Computed properties of MgB2Cl8 (P-3m1)

MgB2Cl8 was derived from MgB2Br8 (P-3m1; itself made from MgAl2H8 by substitution) by replacing Br by Cl.

PBE+D3(BJ): plane-wave DFT (ABINIT), gave the structure
PBE0@PBE: hybrid DFT (GPAW), at the PBE+D3(BJ) geometry
PET-OMat-S+D3(BJ): machine-learned potential, relaxed for itself

Computing times, on virtual CPUs of a shared server
Method | k-points | One run
PBE+D3(BJ) (ABINIT) | 5×5×3 | not given
r2SCAN (GPAW) | 5×5×3 | 4.5 min on 2 CPUs
PBE0@PBE (GPAW) | 3×3×2 | 1.8 min on 2 CPUs
PET-OMat-S+D3(BJ) | n/a | under 1 s on 1 CPU
One run is the wall time to compute the 11-atom cell from scratch, at fixed geometry with those k-points, plus any analysis of its bands, orbitals and charges, which differs between methods.

A machine-learned potential finds that this structure, once disturbed, distorts and gains at least 100 meV per atom.

The crystal is trigonal (P-3m1). Its primitive cell in POSCAR format:
MgB2Cl8
1.0
6.446 0 0
-3.223 5.5824 0
0 0 7.5583
B Mg Cl
2 1 8
Direct
0.3333 0.6667 0.7038
0.6667 0.3333 0.2962
0 0 0
0.8271 0.1729 0.2163
0.8271 0.6542 0.2163
0.3458 0.1729 0.2163
0.3333 0.6667 0.4678
0.6667 0.3333 0.5322
0.1729 0.8271 0.7837
0.1729 0.3458 0.7837
0.6542 0.8271 0.7837

At 0 K, PET-OMat-S+D3(BJ) finds it unstable, with imaginary vibration at the zone centre (down to 68i cm⁻¹).

Band gap (eV): PBE+D3(BJ) gives 3.47, PBE0@PBE gives 5.72
Formation energy (eV/atom): PBE+D3(BJ) gives −1.113, PET-OMat-S+D3(BJ) gives −1.272
Volume per atom (Å³): PBE+D3(BJ) gives 24.73, PET-OMat-S+D3(BJ) gives 24.54
Harmonic-mean electron mass (m_e): PBE+D3(BJ) gives 0.750

In PBE+D3(BJ) the gap is nearly direct; the valence edge is mainly Cl p; the conduction edge is mainly B s and Mg s.